Relaxed structures: Na2PbSnCl6

In Na2PbSnCl6, a fraction x of the Na atoms was replaced by Ag. Every composition used one cell of 10 atoms with 2 of these sites, and the atoms and the lattice relaxed.

Na2PbSnCl6 (R3), relaxed in N12-SX (VASP):
{"group": "R3", "cell": {"a": 7.305, "c": 19.002}, "sites": [["Cl", "9b", 0.0294, 0.7328, 0.6028], ["Cl", "9b", 0.0299, 0.395, 0.7674], ["Na", "3a", 0, 0, 0.4964], ["Na", "3a", 0, 0, 0.9995], ["Pb", "3a", 0, 0, 0.195], ["Sn", "3a", 0, 0, 0.6924]]}

Na2PbSnCl6 (R3), relaxed in LDA (CP2K):
{"group": "R3", "cell": {"a": 7.132, "c": 17.815}, "sites": [["Cl", "9b", 0.0541, 0.3654, 0.5679], ["Cl", "9b", 0.0571, 0.6869, 0.0659], ["Na", "3a", 0, 0, 0.0055], ["Na", "3a", 0, 0, 0.5058], ["Pb", "3a", 0, 0, 0.7964], ["Sn", "3a", 0, 0, 0.2969]]}

NaAgPbSnCl6 (R3), relaxed in PBEsol (our DFT code):
{"group": "R3", "cell": {"a": 7.139, "c": 18.534}, "sites": [["Ag", "3a", 0, 0, 0.9957], ["Cl", "9b", 0.0181, 0.3025, 0.0988], ["Cl", "9b", 0.026, 0.6391, 0.2689], ["Na", "3a", 0, 0, 0.497], ["Pb", "3a", 0, 0, 0.1994], ["Sn", "3a", 0, 0, 0.6986]]}

NaAgPbSnCl6 (R3), relaxed in r2SCAN+SOC (our DFT code):
{"group": "R3", "cell": {"a": 7.28, "c": 18.558}, "sites": [["Ag", "3a", 0, 0, 0.9938], ["Cl", "9b", 0.0285, 0.3943, 0.7665], ["Cl", "9b", 0.0314, 0.732, 0.6036], ["Na", "3a", 0, 0, 0.4971], ["Pb", "3a", 0, 0, 0.196], ["Sn", "3a", 0, 0, 0.6966]]}

NaAgPbSnCl6 (R3), relaxed in HSE06 (VASP):
{"group": "R3", "cell": {"a": 7.285, "c": 19.022}, "sites": [["Ag", "3a", 0, 0, 0.0058], ["Cl", "9b", 0.0554, 0.364, 0.5657], ["Cl", "9b", 0.0614, 0.6937, 0.0628], ["Na", "3a", 0, 0, 0.5034], ["Pb", "3a", 0, 0, 0.8059], ["Sn", "3a", 0, 0, 0.3057]]}

NaAgPbSnCl6 (R3), relaxed in N12-SX (VASP):
{"group": "R3", "cell": {"a": 7.312, "c": 18.91}, "sites": [["Ag", "3a", 0, 0, 0.0166], ["Cl", "9b", 0.0565, 0.36, 0.5647], ["Cl", "9b", 0.0655, 0.6956, 0.0614], ["Na", "3a", 0, 0, 0.5018], ["Pb", "3a", 0, 0, 0.8071], ["Sn", "3a", 0, 0, 0.3024]]}

NaAgPbSnCl6 (R3), relaxed in LDA (CP2K):
{"group": "R3", "cell": {"a": 7.123, "c": 17.504}, "sites": [["Ag", "3a", 0, 0, 0.9867], ["Cl", "9b", 0.0249, 0.3009, 0.0983], ["Cl", "9b", 0.0275, 0.7258, 0.6021], ["Na", "3a", 0, 0, 0.4943], ["Pb", "3a", 0, 0, 0.2046], ["Sn", "3a", 0, 0, 0.7072]]}

Ag2PbSnCl6 (R3), relaxed in r2SCAN+SOC (our DFT code):
{"group": "R3", "cell": {"a": 7.283, "c": 18.356}, "sites": [["Ag", "3a", 0, 0, 0.4892], ["Ag", "3a", 0, 0, 0.9947], ["Cl", "9b", 0.0274, 0.3966, 0.7682], ["Cl", "9b", 0.0322, 0.6314, 0.27], ["Pb", "3a", 0, 0, 0.1996], ["Sn", "3a", 0, 0, 0.6956]]}

Ag2PbSnCl6 (R3), relaxed in TM (VASP) (doubtful: it relaxed to a cell whose proportions differ from the given one's by over 8%):
{"group": "R3", "cell": {"a": 7.338, "c": 16.899}, "sites": [["Ag", "3a", 0, 0, 0.0142], ["Ag", "3a", 0, 0, 0.5204], ["Cl", "9b", 0.0637, 0.3656, 0.5661], ["Cl", "9b", 0.0692, 0.6991, 0.0646], ["Pb", "3a", 0, 0, 0.787], ["Sn", "3a", 0, 0, 0.2925]]}

Ag2PbSnCl6 (R3), relaxed in N12-SX (VASP):
{"group": "R3", "cell": {"a": 7.322, "c": 19.219}, "sites": [["Ag", "3a", 0, 0, 0.4581], ["Ag", "3a", 0, 0, 0.9814], ["Cl", "9b", 0.0192, 0.3029, 0.1085], ["Cl", "9b", 0.0206, 0.7174, 0.6114], ["Pb", "3a", 0, 0, 0.2001], ["Sn", "3a", 0, 0, 0.6944]]}

Ag2PbSnCl6 (R3), relaxed in LDA (CP2K):
{"group": "R3", "cell": {"a": 7.133, "c": 17.052}, "sites": [["Ag", "3a", 0, 0, 0.0139], ["Ag", "3a", 0, 0, 0.5163], ["Cl", "9b", 0.0617, 0.3628, 0.5666], ["Cl", "9b", 0.0654, 0.6993, 0.0651], ["Pb", "3a", 0, 0, 0.7897], ["Sn", "3a", 0, 0, 0.2915]]}
